Relaxed structures: In4ISe2S

In In4ISe2S, every In atom was replaced by Al or Ga. Each began in the structure of In4ISe2S, and the atoms and the lattice relaxed within its symmetry.

In4ISe2S (Cm), unstable to distortion according to a learned potential, relaxed in PBE (VASP):
{"group": "Cm", "cell": {"a": 11.955, "b": 7.054, "c": 8.514, "beta": 133.31}, "sites": [["I", "2a", 0.322, 0, 0.1506], ["In", "4b", 0.0175, 0.2371, 0.5373], ["In", "4b", 0.4633, 0.2527, 0.9311], ["S", "2a", 0.3613, 0.5, 0.5466], ["Se", "2a", 0.1717, 0.5, 0.8465], ["Se", "2a", 0.1835, 0, 0.5196]]}
